Relaxed structures: AgCu2Sn

In AgCu2Sn, every Ag atom was replaced by Ni or Au. Each began in the structure of AgCu2Sn, and the atoms and the lattice relaxed within its symmetry.

AgCu2Sn (Amm2), relaxed in r2SCAN (our DFT code):
{"group": "Amm2", "cell": {"a": 4.384, "b": 5.717, "c": 10.065}, "sites": [["Ag", "4d", 0, 0.2419, 0.9245], ["Cu", "2a", 0, 0, 0.1575], ["Cu", "2b", 0.5, 0, 0.8354], ["Cu", "4e", 0.5, 0.2282, 0.0836], ["Sn", "2a", 0, 0, 0.6686], ["Sn", "2b", 0.5, 0, 0.3221]]}

AgCu2Sn (Amm2), relaxed in SOGGA (VASP):
{"group": "Amm2", "cell": {"a": 4.374, "b": 5.62, "c": 9.885}, "sites": [["Ag", "4d", 0, 0.2429, 0.9235], ["Cu", "2a", 0, 0, 0.1588], ["Cu", "2b", 0.5, 0, 0.8367], ["Cu", "4e", 0.5, 0.2328, 0.0826], ["Sn", "2a", 0, 0, 0.6688], ["Sn", "2b", 0.5, 0, 0.3235]]}

AgCu2Sn (Amm2), relaxed in HSE06 (our DFT code):
{"group": "Amm2", "cell": {"a": 4.446, "b": 5.7, "c": 10.174}, "sites": [["Ag", "4d", 0, 0.2433, 0.9239], ["Cu", "2a", 0, 0, 0.1596], ["Cu", "2b", 0.5, 0, 0.8329], ["Cu", "4e", 0.5, 0.2357, 0.0842], ["Sn", "2a", 0, 0, 0.6686], ["Sn", "2b", 0.5, 0, 0.3228]]}

NiCu2Sn (Amm2), relaxed in r2SCAN (our DFT code):
{"group": "Amm2", "cell": {"a": 4.269, "b": 5.452, "c": 9.241}, "sites": [["Cu", "2a", 0, 0, 0.1537], ["Cu", "2b", 0.5, 0, 0.8456], ["Cu", "4e", 0.5, 0.2309, 0.0809], ["Ni", "4d", 0, 0.2465, 0.9167], ["Sn", "2a", 0, 0, 0.6659], ["Sn", "2b", 0.5, 0, 0.3396]]}

NiCu2Sn (Amm2), relaxed in SOGGA (VASP):
{"group": "Amm2", "cell": {"a": 4.243, "b": 5.403, "c": 9.17}, "sites": [["Cu", "2a", 0, 0, 0.1548], ["Cu", "2b", 0.5, 0, 0.8446], ["Cu", "4e", 0.5, 0.2322, 0.0811], ["Ni", "4d", 0, 0.2458, 0.9167], ["Sn", "2a", 0, 0, 0.6658], ["Sn", "2b", 0.5, 0, 0.3393]]}

NiCu2Sn (Amm2), relaxed in HSE06 (our DFT code):
{"group": "Amm2", "cell": {"a": 4.295, "b": 5.539, "c": 9.193}, "sites": [["Cu", "2a", 0, 0, 0.1511], ["Cu", "2b", 0.5, 0, 0.8471], ["Cu", "4e", 0.5, 0.2321, 0.0846], ["Ni", "4d", 0, 0.2472, 0.4127], ["Sn", "2a", 0, 0, 0.6641], ["Sn", "2b", 0.5, 0, 0.3432]]}

AuCu2Sn (Amm2), relaxed in PBEsol (our DFT code):
{"group": "Amm2", "cell": {"a": 4.274, "b": 5.822, "c": 10.055}, "sites": [["Au", "4d", 0, 0.2418, 0.9248], ["Cu", "2a", 0, 0, 0.1526], ["Cu", "2b", 0.5, 0, 0.8363], ["Cu", "4e", 0.5, 0.2272, 0.0859], ["Sn", "2a", 0, 0, 0.6672], ["Sn", "2b", 0.5, 0, 0.3224]]}

AuCu2Sn (Amm2), relaxed in SOGGA (VASP):
{"group": "Amm2", "cell": {"a": 4.298, "b": 5.761, "c": 9.94}, "sites": [["Au", "4d", 0, 0.2422, 0.924], ["Cu", "2a", 0, 0, 0.1546], ["Cu", "2b", 0.5, 0, 0.8363], ["Cu", "4e", 0.5, 0.2302, 0.0851], ["Sn", "2a", 0, 0, 0.6675], ["Sn", "2b", 0.5, 0, 0.3232]]}

AuCu2Sn (Amm2), relaxed in HSE06 (our DFT code):
{"group": "Amm2", "cell": {"a": 4.343, "b": 5.885, "c": 10.127}, "sites": [["Au", "4d", 0, 0.2416, 0.9238], ["Cu", "2a", 0, 0, 0.1541], ["Cu", "2b", 0.5, 0, 0.8341], ["Cu", "4e", 0.5, 0.2327, 0.0867], ["Sn", "2a", 0, 0, 0.6664], ["Sn", "2b", 0.5, 0, 0.3245]]}

NiCu2Sn (Amm2), held on the lattice of AgCu2Sn, relaxed in r2SCAN (our DFT code):
{"group": "Amm2", "cell": {"a": 4.385, "b": 5.717, "c": 10.062}, "sites": [["Cu", "2a", 0, 0, 0.14], ["Cu", "2b", 0.5, 0, 0.8576], ["Cu", "4e", 0.5, 0.225, 0.0765], ["Ni", "4d", 0, 0.2464, 0.9198], ["Sn", "2a", 0, 0, 0.6697], ["Sn", "2b", 0.5, 0, 0.3399]]}

NiCu2Sn (Amm2), held on the lattice of AgCu2Sn, relaxed in PBEsol (our DFT code):
{"group": "Amm2", "cell": {"a": 4.369, "b": 5.664, "c": 9.96}, "sites": [["Cu", "2a", 0, 0, 0.1435], ["Cu", "2b", 0.5, 0, 0.8552], ["Cu", "4e", 0.5, 0.2263, 0.0766], ["Ni", "4d", 0, 0.2451, 0.9197], ["Sn", "2a", 0, 0, 0.6697], ["Sn", "2b", 0.5, 0, 0.3389]]}

NiCu2Sn (Amm2), held on the lattice of AgCu2Sn, relaxed in SOGGA (VASP):
{"group": "Amm2", "cell": {"a": 4.373, "b": 5.621, "c": 9.884}, "sites": [["Cu", "2a", 0, 0, 0.1464], ["Cu", "2b", 0.5, 0, 0.8532], ["Cu", "4e", 0.5, 0.2284, 0.0771], ["Ni", "4d", 0, 0.2457, 0.9193], ["Sn", "2a", 0, 0, 0.6693], ["Sn", "2b", 0.5, 0, 0.3384]]}

NiCu2Sn (Amm2), held on the lattice of AgCu2Sn, relaxed in HSE06 (our DFT code):
{"group": "Amm2", "cell": {"a": 4.446, "b": 5.7, "c": 10.176}, "sites": [["Cu", "2a", 0, 0, 0.1437], ["Cu", "2b", 0.5, 0, 0.8565], ["Cu", "4e", 0.5, 0.2323, 0.0778], ["Ni", "4d", 0, 0.2454, 0.4161], ["Sn", "2a", 0, 0, 0.671], ["Sn", "2b", 0.5, 0, 0.3411]]}
